Relaxed structures: Ba2ZrO4

Shear strain was applied to Ba2ZrO4 between [001] and [100]. The strain is the decrease of the right angle between them, in hundredths of a radian. Only the atoms relaxed in the strained cells.

Ba2ZrO4 (I4/mmm), relaxed in vdW-DF2 (VASP):
{"group": "I4/mmm", "cell": {"a": 4.277, "c": 13.8}, "sites": [["Ba", "4e", 0, 0, 0.3519], ["O", "4c", 0, 0.5, 0], ["O", "4e", 0, 0, 0.1572], ["Zr", "2a", 0, 0, 0]]}

Ba2ZrO4 (I4/mmm), relaxed in LDA (SIESTA):
{"group": "I4/mmm", "cell": {"a": 4.14, "c": 13.284}, "sites": [["Ba", "4e", 0, 0, 0.3531], ["O", "4c", 0, 0.5, 0], ["O", "4e", 0, 0, 0.1581], ["Zr", "2a", 0, 0, 0]]}

Ba2ZrO4 (I4/mmm), +1.5% shear strain between [001] and [100], relaxed in HSE06 (VASP) (doubtful: two programs disagree under PBEsol):
{"group": "C2/m", "cell": {"a": 13.996, "b": 4.187, "c": 4.187, "beta": 106.55}, "sites": [["Ba", "4i", 0.1474, 0.5, 0.6461], ["O", "2b", 0, 0.5, 0], ["O", "2c", 0, 0, 0.5], ["O", "4i", 0.1572, 0, 0.1511], ["Zr", "2a", 0, 0, 0]]}

Ba2ZrO4 (I4/mmm), +1.5% shear strain between [001] and [100], relaxed in PBEsol (Quantum ESPRESSO) (doubtful: two programs disagree under PBEsol):
{"group": "C2/m", "cell": {"a": 13.967, "b": 4.175, "c": 4.175, "beta": 106.53}, "sites": [["Ba", "4i", 0.147, 0.5, 0.6454], ["O", "2b", 0, 0.5, 0], ["O", "2c", 0, 0, 0.5], ["O", "4i", 0.1576, 0, 0.1515], ["Zr", "2a", 0, 0, 0]]}

Ba2ZrO4 (I4/mmm), +1.5% shear strain between [001] and [100], relaxed in r2SCAN (VASP) (doubtful: two programs disagree under PBEsol):
{"group": "C2/m", "cell": {"a": 14.052, "b": 4.197, "c": 4.197, "beta": 106.52}, "sites": [["Ba", "4i", 0.1475, 0.5, 0.6458], ["O", "2b", 0, 0.5, 0], ["O", "2c", 0, 0, 0.5], ["O", "4i", 0.1574, 0, 0.1513], ["Zr", "2a", 0, 0, 0]]}

Ba2ZrO4 (I4/mmm), +1.5% shear strain between [001] and [100], relaxed in vdW-DF2 (VASP):
{"group": "C2/m", "cell": {"a": 14.386, "b": 4.278, "c": 4.278, "beta": 106.44}, "sites": [["Ba", "4i", 0.1482, 0.5, 0.6467], ["O", "2b", 0, 0.5, 0], ["O", "2c", 0, 0, 0.5], ["O", "4i", 0.1572, 0, 0.1516], ["Zr", "2a", 0, 0, 0]]}

Ba2ZrO4 (I4/mmm), +1.5% shear strain between [001] and [100], relaxed in LDA (SIESTA):
{"group": "C2/m", "cell": {"a": 13.856, "b": 4.141, "c": 4.141, "beta": 106.53}, "sites": [["Ba", "4i", 0.1469, 0.5, 0.6448], ["O", "2b", 0, 0.5, 0], ["O", "2c", 0, 0, 0.5], ["O", "4i", 0.1581, 0, 0.1524], ["Zr", "2a", 0, 0, 0]]}

Ba2ZrO4 (I4/mmm), +3% shear strain between [001] and [100], relaxed in HSE06 (VASP) (doubtful: two programs disagree under PBEsol):
{"group": "C2/m", "cell": {"a": 13.937, "b": 4.187, "c": 4.187, "beta": 105.76}, "sites": [["Ba", "4i", 0.1475, 0.5, 0.6448], ["O", "2b", 0, 0.5, 0], ["O", "2c", 0, 0, 0.5], ["O", "4i", 0.1572, 0, 0.145], ["Zr", "2a", 0, 0, 0]]}

Ba2ZrO4 (I4/mmm), +3% shear strain between [001] and [100], relaxed in PBEsol (Quantum ESPRESSO) (doubtful: two programs disagree under PBEsol):
{"group": "C2/m", "cell": {"a": 13.908, "b": 4.175, "c": 4.176, "beta": 105.75}, "sites": [["Ba", "4i", 0.1471, 0.5, 0.6437], ["O", "2b", 0, 0.5, 0], ["O", "2c", 0, 0, 0.5], ["O", "4i", 0.1576, 0, 0.1455], ["Zr", "2a", 0, 0, 0]]}

Ba2ZrO4 (I4/mmm), +3% shear strain between [001] and [100], relaxed in r2SCAN (VASP) (doubtful: two programs disagree under PBEsol):
{"group": "C2/m", "cell": {"a": 13.992, "b": 4.197, "c": 4.197, "beta": 105.73}, "sites": [["Ba", "4i", 0.1475, 0.5, 0.6442], ["O", "2b", 0, 0.5, 0], ["O", "2c", 0, 0, 0.5], ["O", "4i", 0.1574, 0, 0.1452], ["Zr", "2a", 0, 0, 0]]}

Ba2ZrO4 (I4/mmm), +3% shear strain between [001] and [100], relaxed in vdW-DF2 (VASP):
{"group": "C2/m", "cell": {"a": 14.325, "b": 4.278, "c": 4.278, "beta": 105.65}, "sites": [["Ba", "4i", 0.1482, 0.5, 0.6453], ["O", "2b", 0, 0.5, 0], ["O", "2c", 0, 0, 0.5], ["O", "4i", 0.1572, 0, 0.146], ["Zr", "2a", 0, 0, 0]]}

Ba2ZrO4 (I4/mmm), +3% shear strain between [001] and [100], relaxed in LDA (SIESTA):
{"group": "C2/m", "cell": {"a": 13.797, "b": 4.141, "c": 4.141, "beta": 105.74}, "sites": [["Ba", "4i", 0.147, 0.5, 0.6427], ["O", "2b", 0, 0.5, 0], ["O", "2c", 0, 0, 0.5], ["O", "4i", 0.1581, 0, 0.1467], ["Zr", "2a", 0, 0, 0]]}

Ba2ZrO4 (I4/mmm), +4.5% shear strain between [001] and [100], relaxed in HSE06 (VASP) (doubtful: two programs disagree under PBEsol):
{"group": "C2/m", "cell": {"a": 13.879, "b": 4.187, "c": 4.188, "beta": 104.97}, "sites": [["Ba", "4i", 0.1476, 0.5, 0.6437], ["O", "2b", 0, 0.5, 0], ["O", "2c", 0, 0, 0.5], ["O", "4i", 0.1572, 0, 0.1388], ["Zr", "2a", 0, 0, 0]]}

Ba2ZrO4 (I4/mmm), +4.5% shear strain between [001] and [100], relaxed in PBEsol (Quantum ESPRESSO) (doubtful: two programs disagree under PBEsol):
{"group": "C2/m", "cell": {"a": 13.849, "b": 4.175, "c": 4.176, "beta": 104.96}, "sites": [["Ba", "4i", 0.1472, 0.5, 0.6422], ["O", "2b", 0, 0.5, 0], ["O", "2c", 0, 0, 0.5], ["O", "4i", 0.1576, 0, 0.1395], ["Zr", "2a", 0, 0, 0]]}

Ba2ZrO4 (I4/mmm), +4.5% shear strain between [001] and [100], relaxed in r2SCAN (VASP) (doubtful: two programs disagree under PBEsol):
{"group": "C2/m", "cell": {"a": 13.933, "b": 4.197, "c": 4.198, "beta": 104.94}, "sites": [["Ba", "4i", 0.1477, 0.5, 0.6426], ["O", "2b", 0, 0.5, 0], ["O", "2c", 0, 0, 0.5], ["O", "4i", 0.1574, 0, 0.1391], ["Zr", "2a", 0, 0, 0]]}

Ba2ZrO4 (I4/mmm), +4.5% shear strain between [001] and [100], relaxed in vdW-DF2 (VASP):
{"group": "C2/m", "cell": {"a": 14.265, "b": 4.278, "c": 4.279, "beta": 104.86}, "sites": [["Ba", "4i", 0.1483, 0.5, 0.644], ["O", "2b", 0, 0.5, 0], ["O", "2c", 0, 0, 0.5], ["O", "4i", 0.1572, 0, 0.1404], ["Zr", "2a", 0, 0, 0]]}

Ba2ZrO4 (I4/mmm), +4.5% shear strain between [001] and [100], relaxed in LDA (SIESTA):
{"group": "C2/m", "cell": {"a": 13.739, "b": 4.141, "c": 4.142, "beta": 104.95}, "sites": [["Ba", "4i", 0.1471, 0.5, 0.6406], ["O", "2b", 0, 0.5, 0], ["O", "2c", 0, 0, 0.5], ["O", "4i", 0.1581, 0, 0.141], ["Zr", "2a", 0, 0, 0]]}
